Cu5As (Cmmm)

This crystal was built from Fe5As (Cmmm) by replacing Fe by Cu.

How was it computed?
We optimised the atoms and lattice with plane-wave PBEsol in our DFT code, keeping the symmetry. For comparison we relaxed it with the hybrid HSE06 (our DFT code).

Computing times, on virtual CPUs of a shared AMD EPYC server
Method | k-points | One run
PBEsol (our DFT code) | 14×10×14 | 90 s on 1 CPU
rMS-RPBEl (VASP) | 14×10×14 | not given
r2SCAN (our DFT code) | 14×10×14 | 73 s on 1 CPU
HSE06 (our DFT code) | 11×8×11 | 40 s on 12 CPUs
One run is the wall time to compute the 6-atom cell from scratch, at fixed geometry with those k-points, plus any analysis of its bands, orbitals and charges, which differs between methods.

The cell's proportions changed by 35% as it relaxed. HSE06 tends to make a metal's bands too wide and its moments too large, so a GGA is often nearer to measurement. The density of states is a broadened average over interpolated bands, and can be 20% or more from the value at the Fermi level itself.

Where are the atoms?
The crystal is orthorhombic (Cmmm). Its primitive cell in fractional coordinates:
a, b, c = 3.634, 3.632, 5.791 Å; α, β, γ = 90°, 71.72°, 90°
Cu 0 0 0
Cu 0.3285 0 0.3429
Cu 0.6715 0 0.6571
Cu 0.1681 0.5 0.6638
Cu 0.8319 0.5 0.3362
As 0.5 0.5 0

What does the calculation predict?
Property | PBEsol | HSE06
Formation energy (eV/atom) | 0.014 | −0.019
Volume per atom (Å³) | 12.10 | 12.69
Bulk modulus (GPa) | 151 | n/a
Density of states at E_F (states/eV per atom) | 0.32 | 0.24
Shear modulus (GPa) | 46 | n/a
Debye temperature from elasticity (K) | 331 | n/a
Highest phonon at Γ (cm⁻¹) | 227 | n/a

It has no band gap in PBEsol. It has none in HSE06 either. The machine-learned potential SevenNet-0 has no result, as it relaxes the parent to another structure.

What is known of its stability?
At 0 K, PBEsol finds no imaginary vibration at the zone centre.